Co4InFeO7 (P63/mmc)

The starting structure is that of Zn4InGaO7 (P63/mmc), with Ga replaced by Fe, and Zn replaced by Co.

VASP relaxed the atoms and the lattice in PBE+U, with PBE PAW potentials (O, Fe_pv, Co, In_d), a 520 eV cutoff, Gaussian smearing of 0.05 eV, U = 5.3 eV on Fe d, U = 3.32 eV on Co d and 8×8×1 k-points along the computed cell's own vectors. r2SCAN was run once at that geometry, with no U, from the same starting spins. The spins are collinear and spin–orbit coupling is left out, so no moment has an orbital part. An atom's moment is the part within a sphere round it, so the atoms' moments needn't add up to the cell's. In a test, such moments on V to Ni lay typically 0.2 to 0.4 μB from measured ordered moments. In a test, a search of spin orders like the one below ended with antiparallel spins for three in four known antiferromagnets, and with parallel ones for seven in eight ferromagnets.

Computing times, on virtual CPUs of a shared Intel Xeon server
Method | k-points | Work | Runs | Total CPU time
PBE+U (VASP) | 8×8×1 | 1 cell of 26 atoms, relaxed | 12 | 14 h
r2SCAN (VASP) | 8×8×1 | 1 cell of 26 atoms, fixed geometry | 1 | 5.3 h
A total includes any relaxation, mostly from another method's geometry, and further runs for band edges, spin states, other properties or references, whose cells and meshes can differ.

The PBE+U formation energy is against the pure elements, each relaxed by the same method but with no U on Fe or Co. It includes the fitted corrections of Wang et al. (2021) that the Materials Project uses: −0.687 eV for each O, −2.256 eV for each Fe and −1.638 eV for each Co. In a test on known compounds, such values lay typically 0.05 eV per atom from measured enthalpies, and over 0.18 in one case of ten. It doesn't show whether the crystal is stable against other compounds.

The crystal is hexagonal (P63/mmc). Its 26-atom cell in POSCAR format:
Co4InFeO7
1.0
3.3504 0 0
-1.6752 2.9016 0
0 0 32.9891
O Fe Co In
14 2 8 2
Direct
0.3333 0.6667 0.9668
0.6667 0.3333 0.0332
0.6667 0.3333 0.4668
0.3333 0.6667 0.5332
0 0 0.8887
0 0 0.1113
0 0 0.3887
0 0 0.6113
0.3333 0.6667 0.8111
0.6667 0.3333 0.1889
0.6667 0.3333 0.3111
0.3333 0.6667 0.6889
0 0 0.75
0 0 0.25
0.3333 0.6667 0.75
0.6667 0.3333 0.25
0.3333 0.6667 0.9069
0.6667 0.3333 0.0931
0.6667 0.3333 0.4069
0.3333 0.6667 0.5931
0 0 0.829
0 0 0.171
0 0 0.329
0 0 0.671
0 0 0
0 0 0.5

Spin moments in μB, in the same order of atoms:
PBE+U: 0.03 −0.03 −0.03 0.03 0.08 −0.08 −0.08 0.08 −0.01 0.01 0.01 −0.01 0.23 −0.23 4.30 −4.30 2.69 −2.69 −2.69 2.69 −2.66 2.66 2.66 −2.66 0.00 0.00
r2SCAN: 0.04 −0.04 −0.04 0.04 0.11 −0.11 −0.11 0.11 −0.07 0.07 0.07 −0.07 0.30 −0.30 4.04 −4.04 2.62 −2.62 −2.62 2.62 −2.60 2.60 2.60 −2.60 0.00 0.00

Net spin moment of the 26-atom cell: PBE+U gives 0.00 μB, r2SCAN gives 0.00 μB
Formation energy: PBE+U gives −1.491 eV/atom
Volume: PBE+U gives 12.33 Å³ per atom

In PBE+U the state given has antiparallel spins that cancel, and a gap at the computed k-points. Its spins started with sizes of 5 μB on Fe and 0.6 μB on Co. The crystal was first relaxed from a start with parallel spins, and two other patterns of signs were then tried at that geometry. The lower lay 32 meV per atom of Co or Fe below the first state, so it was relaxed in its turn and is the one given. The first had parallel spins, with a net moment of 33.94 μB for this cell. An order that wasn't tried may lie lower. The relaxation kept the symmetry of the atoms and their starting spins. Any distortions of under 0.02 Å were then averaged out.